Crystal record: W2SiGe (Immm)

This crystal was built from Ti2SiGe (Pm; itself made from TiSi by substitution) by replacing Ti by W.

How was it computed?
VASP relaxed the cell in PBE, with PBE PAW potentials (Si, Ge_d, W_sv), a 500 eV cutoff, Gaussian smearing of 0.1 eV. A copy was also relaxed with the machine-learned potential MACE-MPA-0.

Computing times, on virtual CPUs of a shared server
Method | k-points | One run
PBE (VASP) | 12×12×10 | 4.9 min on 2 CPUs
r2SCAN (VASP) | 12×12×10 | 5.3 min on 8 CPUs
MACE-MPA-0 | n/a | under 1 s on 1 CPU
One run is the wall time to compute the 4-atom cell from scratch, at fixed geometry with those k-points, plus any analysis of its bands, orbitals and charges, which differs between methods.

The cell's proportions changed by 26% as it relaxed. A machine-learned potential finds that this structure, once disturbed, distorts and gains at least 309 meV per atom. The density of states is a broadened average over interpolated bands, and can be 20% or more from the value at the Fermi level itself. The Fermi velocity is from interpolated bands, which at times puts it 10 to 20% too low.

Where are the atoms?
data_W2SiGe
_symmetry_space_group_name_H-M 'Immm'
_symmetry_Int_Tables_number 71
_cell_length_a 3.237
_cell_length_b 4.671
_cell_length_c 8.088
_cell_angle_alpha 90
_cell_angle_beta 90
_cell_angle_gamma 90
loop_
_atom_site_label
_atom_site_fract_x
_atom_site_fract_y
_atom_site_fract_z
Si1 0 0 0.5
W1 0 0.5 0.2439
Ge1 0 0 0

What does the calculation predict?
Formation energy (eV/atom): PBE gives 0.358, MACE-MPA-0 gives 0.314
Volume per atom (Å³): PBE gives 15.29, MACE-MPA-0 gives 14.96
Density of states at E_F (states/eV per atom): PBE gives 0.74
Mean Fermi velocity (10⁵ m/s): PBE gives 6.1

It has no band gap in PBE, and the states at the Fermi level are mainly W d.

What is known of its stability?
At 0 K, MACE-MPA-0 finds it unstable, with imaginary vibration at the zone centre (down to 152i cm⁻¹). In PBE it is unstable against its elements.